Relaxed structures: Ti3Sn

Shear strain was applied to Ti3Sn between [11-20] and [0001]. The strain is the decrease of the right angle between them, in hundredths of a radian. Only the atoms relaxed in the strained cells.

Ti3Sn (P63/mmc), +1.5% shear strain between [11-20] and [0001], relaxed in PBEsol (VASP):
{"group": "C2/c", "cell": {"a": 5.835, "b": 10.106, "c": 4.699, "beta": 90.86}, "sites": [["Sn", "4e", 0, 0.3331, 0.75], ["Ti", "4e", 0, 0.1634, 0.25], ["Ti", "8f", 0.2463, 0.0821, 0.7457]]}

Ti3Sn (P63/mmc), +3% shear strain between [11-20] and [0001], relaxed in PBEsol (VASP):
{"group": "C2/c", "cell": {"a": 5.836, "b": 10.106, "c": 4.699, "beta": 91.72}, "sites": [["Sn", "4e", 0, 0.3331, 0.75], ["Ti", "4e", 0, 0.1635, 0.25], ["Ti", "8f", 0.2461, 0.0819, 0.7416]]}

Ti3Sn (P63/mmc), +4.5% shear strain between [11-20] and [0001], relaxed in PBEsol (VASP):
{"group": "C2/c", "cell": {"a": 5.836, "b": 10.106, "c": 4.7, "beta": 92.58}, "sites": [["Sn", "4e", 0, 0.3329, 0.75], ["Ti", "4e", 0, 0.1636, 0.25], ["Ti", "8f", 0.2459, 0.0816, 0.7379]]}
